Crystal record: ZnInGaSe4 (I-4)

This crystal was derived from ZnIn2Se4 (I-4) by replacing 50% of the In by Ga in an ordered pattern.

How was it computed?
The geometry is from PBEsol (VASP, 450 eV cutoff) under symmetry constraints. Single-point runs followed with the hybrid HSE03 (VASP). Values from the machine-learned potential PET-OMAD-S follow a separate relaxation.

Computing times, on virtual CPUs of a shared Intel Xeon server
Method | k-points | One run
PBEsol (VASP) | 6×6×6 | 95 s on 1 CPU
mBJ (VASP) | 6×6×6 | 6.2 min on 1 CPU
HSE03 (VASP) | 4×4×4 | 7 min on 16 CPUs
PET-OMAD-S | n/a | under 1 s on 1 CPU
One run is the wall time to compute the 7-atom cell from scratch, at fixed geometry with those k-points, plus any analysis of its bands, orbitals and charges, which differs between methods.

The thermal expansion is from quasi-harmonic theory to first order, for the perfect crystal. Against 85 measured crystals, PBEsol's mean coefficient was typically 8% off in insulators and 12% in metals, mostly too low, and one time in ten a quarter off or more. The phonons were computed in supercells, with k-meshes of their own. The learned potential's expansion is only a rough guide: typically 10% off PBEsol's, and at times a third or more.

Where are the atoms?
{"space_group": "I-4 (No. 82)", "abc_angstrom": [5.537, 5.537, 11.363], "angles": [90, 90, 90], "sites": [["Zn", "2a", 0, 0, 0], ["Se", "8g", 0.2224, 0.2836, 0.1274], ["Ga", "2b", 0, 0, 0.5], ["In", "2d", 0.5, 0, 0.25]]}

What is known of its stability?
At 0 K, PBEsol finds no imaginary vibration at the zone centre.

What does the calculation predict?
Band gap (eV): PBEsol gives 1.11, HSE03 gives 1.95
Formation energy (eV/atom): PBEsol gives −0.587
Volume per atom (Å³): PBEsol gives 24.88, PET-OMAD-S gives 24.82
Mean linear thermal expansion coefficient at 300 K (10⁻⁶/K): PBEsol gives 8.27, PET-OMAD-S gives 16.82

In PBEsol the gap is direct; the valence edge is mainly Se p.